Relaxed structures: Hf2Zr3O10

Hydrostatic pressure was applied to Hf2Zr3O10. The atoms and the lattice relaxed at each pressure.

Hf2Zr3O10 (R-3m), unstable to distortion according to a learned potential, relaxed in TPSS (VASP):
{"group": "R-3m", "cell": {"a": 3.597, "c": 44.053}, "sites": [["Hf", "6c", 0, 0, 0.1001], ["O", "6c", 0, 0, 0.0506], ["O", "6c", 0, 0, 0.1497], ["O", "6c", 0, 0, 0.2495], ["O", "6c", 0, 0, 0.3501], ["O", "6c", 0, 0, 0.4498], ["Zr", "3b", 0, 0, 0.5], ["Zr", "6c", 0, 0, 0.2997]]}

Hf2Zr3O10 (R-3m), unstable to distortion according to a learned potential, relaxed in LDA (SIESTA):
{"group": "R-3m", "cell": {"a": 3.549, "c": 43.45}, "sites": [["Hf", "6c", 0, 0, 0.1001], ["O", "6c", 0, 0, 0.0506], ["O", "6c", 0, 0, 0.1497], ["O", "6c", 0, 0, 0.2495], ["O", "6c", 0, 0, 0.3501], ["O", "6c", 0, 0, 0.4497], ["Zr", "3b", 0, 0, 0.5], ["Zr", "6c", 0, 0, 0.2997]]}

Hf2Zr3O10 (R-3m), at 2 GPa, relaxed in PBEsol (VASP):
{"group": "R-3m", "cell": {"a": 3.561, "c": 43.612}, "sites": [["Hf", "6c", 0, 0, 0.1001], ["O", "6c", 0, 0, 0.0506], ["O", "6c", 0, 0, 0.1497], ["O", "6c", 0, 0, 0.2495], ["O", "6c", 0, 0, 0.3501], ["O", "6c", 0, 0, 0.4498], ["Zr", "3b", 0, 0, 0.5], ["Zr", "6c", 0, 0, 0.2997]]}

Hf2Zr3O10 (R-3m), at 2 GPa, relaxed in TPSS (VASP):
{"group": "R-3m", "cell": {"a": 3.587, "c": 43.94}, "sites": [["Hf", "6c", 0, 0, 0.1001], ["O", "6c", 0, 0, 0.0506], ["O", "6c", 0, 0, 0.1497], ["O", "6c", 0, 0, 0.2495], ["O", "6c", 0, 0, 0.3501], ["O", "6c", 0, 0, 0.4498], ["Zr", "3b", 0, 0, 0.5], ["Zr", "6c", 0, 0, 0.2997]]}

Hf2Zr3O10 (R-3m), at 2 GPa, relaxed in LDA (SIESTA):
{"group": "R-3m", "cell": {"a": 3.541, "c": 43.348}, "sites": [["Hf", "6c", 0, 0, 0.1001], ["O", "6c", 0, 0, 0.0506], ["O", "6c", 0, 0, 0.1497], ["O", "6c", 0, 0, 0.2495], ["O", "6c", 0, 0, 0.3501], ["O", "6c", 0, 0, 0.4497], ["Zr", "3b", 0, 0, 0.5], ["Zr", "6c", 0, 0, 0.2997]]}

Hf2Zr3O10 (R-3m), at 4 GPa, relaxed in PBEsol (VASP):
{"group": "R-3m", "cell": {"a": 3.552, "c": 43.505}, "sites": [["Hf", "6c", 0, 0, 0.1001], ["O", "6c", 0, 0, 0.0506], ["O", "6c", 0, 0, 0.1497], ["O", "6c", 0, 0, 0.2495], ["O", "6c", 0, 0, 0.3501], ["O", "6c", 0, 0, 0.4498], ["Zr", "3b", 0, 0, 0.5], ["Zr", "6c", 0, 0, 0.2997]]}

Hf2Zr3O10 (R-3m), at 4 GPa, relaxed in TPSS (VASP):
{"group": "R-3m", "cell": {"a": 3.578, "c": 43.83}, "sites": [["Hf", "6c", 0, 0, 0.1001], ["O", "6c", 0, 0, 0.0506], ["O", "6c", 0, 0, 0.1497], ["O", "6c", 0, 0, 0.2495], ["O", "6c", 0, 0, 0.3501], ["O", "6c", 0, 0, 0.4498], ["Zr", "3b", 0, 0, 0.5], ["Zr", "6c", 0, 0, 0.2997]]}

Hf2Zr3O10 (R-3m), at 4 GPa, relaxed in LDA (SIESTA):
{"group": "R-3m", "cell": {"a": 3.532, "c": 43.261}, "sites": [["Hf", "6c", 0, 0, 0.1002], ["O", "6c", 0, 0, 0.0506], ["O", "6c", 0, 0, 0.1497], ["O", "6c", 0, 0, 0.2495], ["O", "6c", 0, 0, 0.3501], ["O", "6c", 0, 0, 0.4497], ["Zr", "3b", 0, 0, 0.5], ["Zr", "6c", 0, 0, 0.2997]]}

Hf2Zr3O10 (R-3m), at 6 GPa, relaxed in PBEsol (VASP):
{"group": "R-3m", "cell": {"a": 3.544, "c": 43.403}, "sites": [["Hf", "6c", 0, 0, 0.1001], ["O", "6c", 0, 0, 0.0506], ["O", "6c", 0, 0, 0.1497], ["O", "6c", 0, 0, 0.2495], ["O", "6c", 0, 0, 0.3501], ["O", "6c", 0, 0, 0.4498], ["Zr", "3b", 0, 0, 0.5], ["Zr", "6c", 0, 0, 0.2997]]}

Hf2Zr3O10 (R-3m), at 6 GPa, relaxed in TPSS (VASP):
{"group": "R-3m", "cell": {"a": 3.57, "c": 43.724}, "sites": [["Hf", "6c", 0, 0, 0.1001], ["O", "6c", 0, 0, 0.0506], ["O", "6c", 0, 0, 0.1497], ["O", "6c", 0, 0, 0.2495], ["O", "6c", 0, 0, 0.3501], ["O", "6c", 0, 0, 0.4498], ["Zr", "3b", 0, 0, 0.5], ["Zr", "6c", 0, 0, 0.2997]]}

Hf2Zr3O10 (R-3m), at 6 GPa, relaxed in LDA (SIESTA):
{"group": "R-3m", "cell": {"a": 3.524, "c": 43.177}, "sites": [["Hf", "6c", 0, 0, 0.1002], ["O", "6c", 0, 0, 0.0506], ["O", "6c", 0, 0, 0.1497], ["O", "6c", 0, 0, 0.2495], ["O", "6c", 0, 0, 0.3501], ["O", "6c", 0, 0, 0.4498], ["Zr", "3b", 0, 0, 0.5], ["Zr", "6c", 0, 0, 0.2996]]}
